Relaxed structures: NiCu2Zn

In NiCu2Zn, every Zn atom was replaced by Be or Hg. Each began in the structure of NiCu2Zn, and the atoms and the lattice relaxed within its symmetry.

NiCu2Zn (P4/mmm), relaxed in PBE (Quantum ESPRESSO):
{"group": "P4/mmm", "cell": {"a": 3.598, "c": 3.699}, "sites": [["Cu", "2e", 0, 0.5, 0.5], ["Ni", "1a", 0, 0, 0], ["Zn", "1c", 0.5, 0.5, 0]]}

NiCu2Hg (P4/mmm), relaxed in PBE (Quantum ESPRESSO):
{"group": "P4/mmm", "cell": {"a": 3.781, "c": 3.87}, "sites": [["Cu", "2e", 0, 0.5, 0.5], ["Hg", "1c", 0.5, 0.5, 0], ["Ni", "1a", 0, 0, 0]]}

NiCu2Be (P4/mmm), held on the lattice of NiCu2Zn, spin-polarized, relaxed in PBE (Quantum ESPRESSO):
{"group": "P4/mmm", "cell": {"a": 3.598, "c": 3.699}, "sites": [["Be", "1c", 0.5, 0.5, 0], ["Cu", "2e", 0, 0.5, 0.5], ["Ni", "1a", 0, 0, 0]]}
